Crystal record: Sr2ZrSnO6 (P4/m)

Sr2ZrSnO6 was built from Pb2HfSnO6 (P4/m; itself made from SrHfO3 by substitution) by replacing Pb by Sr, then replacing Hf by Zr.

How was it computed?
The geometry is from PBEsol (GPAW, 800 eV cutoff) under symmetry constraints. Single-point runs followed with the hybrid HSE06 (VASP). Values from the machine-learned potential MACE-MPA-0+D3(BJ) follow a separate relaxation.

Computing times, on virtual CPUs of a shared server
Method | k-points | One run
PBEsol (GPAW) | 5×5×6 | 3.5 min on 2 CPUs
LAK (VASP) | 5×5×6 | not given
HSE06 (VASP) | 3×3×4 | not given
MACE-MPA-0+D3(BJ) | n/a | under 1 s on 1 CPU
One run is the wall time to compute the 10-atom cell from scratch, at fixed geometry with those k-points, plus any analysis of its bands, orbitals and charges, which differs between methods.

A machine-learned potential finds that this structure, once disturbed, distorts and gains at least 15 meV per atom. The HSE06 k-mesh misses a band edge, which was reached by a step of 0.54 eV along the PBEsol bands.

Where are the atoms?
{"space_group": "P4/m (No. 83)", "abc_angstrom": [5.699, 5.699, 4.147], "angles": [90, 90, 90], "sites": [["O", "4k", 0.1973, 0.3002, 0.5], ["O", "1a", 0, 0, 0], ["O", "1c", 0.5, 0.5, 0], ["Sn", "1b", 0, 0, 0.5], ["Zr", "1d", 0.5, 0.5, 0.5], ["Sr", "2e", 0, 0.5, 0]]}

What does the calculation predict?
Property | Method and value
Band gap (eV) | PBEsol gives 3.40, HSE06 gives 5.10
Formation energy (eV/atom) | PBEsol gives −2.859, MACE-MPA-0+D3(BJ) gives −2.987
Volume per atom (Å³) | PBEsol gives 13.47, MACE-MPA-0+D3(BJ) gives 13.81
Bulk modulus (GPa) | MACE-MPA-0+D3(BJ) gives 147

In PBEsol the gap is indirect; the valence edge is mainly O p; the conduction edge is mainly Sn s and Zr d.

What is known of its stability?
At 0 K, MACE-MPA-0+D3(BJ) finds it unstable, with imaginary vibration in a supercell of 80 atoms (down to 120i cm⁻¹).